Relaxed structures: PbO

Superlattices of PbO and SnO were built with (100) interfaces. Each has n planes of Pb and then n of Sn, and n was varied. Each stands free: its atoms and lattice relaxed, so the two kinds of layer share one in-plane lattice. The two pure crystals are given unstrained, in the same structure.

PbO (Pbcm), relaxed in r2SCAN+rVV10 (VASP):
{"group": "Pbcm", "cell": {"a": 5.922, "b": 5.503, "c": 4.721}, "sites": [["O", "4d", 0.1343, 0.5918, 0.75], ["Pb", "4d", 0.2307, 0.5101, 0.25]]}

SnPbO2 (Pma2), 1 + 1 superlattice, unstable to distortion according to a learned potential, relaxed in r2SCAN+rVV10 (VASP):
{"group": "Pma2", "cell": {"a": 4.546, "b": 5.538, "c": 5.829}, "sites": [["O", "2c", 0.25, 0.141, 0.8649], ["O", "2c", 0.25, 0.6575, 0.1174], ["Pb", "2c", 0.25, 0.2611, 0.2416], ["Sn", "2c", 0.25, 0.7702, 0.7762]]}

SnPbO2 (Pma2), 1 + 1 superlattice, unstable to distortion according to a learned potential, relaxed in rev-vdW-DF2 (VASP):
{"group": "Pma2", "cell": {"a": 4.614, "b": 5.563, "c": 5.853}, "sites": [["O", "2c", 0.25, 0.143, 0.8621], ["O", "2c", 0.25, 0.66, 0.1216], ["Pb", "2c", 0.25, 0.2607, 0.2405], ["Sn", "2c", 0.25, 0.769, 0.7758]]}

SnPbO2 (Pma2), 1 + 1 superlattice, unstable to distortion according to a learned potential, relaxed in LDA (SIESTA):
{"group": "Pma2", "cell": {"a": 4.559, "b": 5.382, "c": 5.693}, "sites": [["O", "2c", 0.25, 0.1496, 0.8534], ["O", "2c", 0.25, 0.6663, 0.1283], ["Pb", "2c", 0.25, 0.2528, 0.2495], ["Sn", "2c", 0.25, 0.7615, 0.7687]]}

SnPbO2 (Pbcm), 2 + 2 superlattice, unstable to distortion according to a learned potential, relaxed in r2SCAN+rVV10 (VASP):
{"group": "Pbcm", "cell": {"a": 11.802, "b": 5.518, "c": 4.569}, "sites": [["O", "4d", 0.1833, 0.6095, 0.75], ["O", "4d", 0.3079, 0.0924, 0.75], ["Pb", "4d", 0.3631, 0.01, 0.25], ["Sn", "4d", 0.1345, 0.5187, 0.25]]}

SnPbO2 (Pbcm), 2 + 2 superlattice, unstable to distortion according to a learned potential, relaxed in rev-vdW-DF2 (VASP):
{"group": "Pbcm", "cell": {"a": 11.853, "b": 5.551, "c": 4.632}, "sites": [["O", "4d", 0.1816, 0.6072, 0.75], ["O", "4d", 0.3098, 0.0905, 0.75], ["Pb", "4d", 0.363, 0.0096, 0.25], ["Sn", "4d", 0.1345, 0.5179, 0.25]]}

SnPbO2 (Pbcm), 2 + 2 superlattice, unstable to distortion according to a learned potential, relaxed in LDA (SIESTA):
{"group": "Pbcm", "cell": {"a": 11.508, "b": 5.365, "c": 4.575}, "sites": [["O", "4d", 0.1767, 0.6006, 0.75], ["O", "4d", 0.3127, 0.0838, 0.75], ["Pb", "4d", 0.3664, 0.0012, 0.25], ["Sn", "4d", 0.1295, 0.5101, 0.25]]}

SnO (Pbcm), relaxed in r2SCAN+rVV10 (VASP):
{"group": "Pbcm", "cell": {"a": 5.844, "b": 5.482, "c": 4.419}, "sites": [["O", "4d", 0.1184, 0.6068, 0.75], ["Sn", "4d", 0.2277, 0.5165, 0.25]]}

SnO (Pbcm), relaxed in LDA (SIESTA):
{"group": "Pbcm", "cell": {"a": 5.683, "b": 5.37, "c": 4.41}, "sites": [["O", "4d", 0.1289, 0.6016, 0.75], ["Sn", "4d", 0.237, 0.5079, 0.25]]}
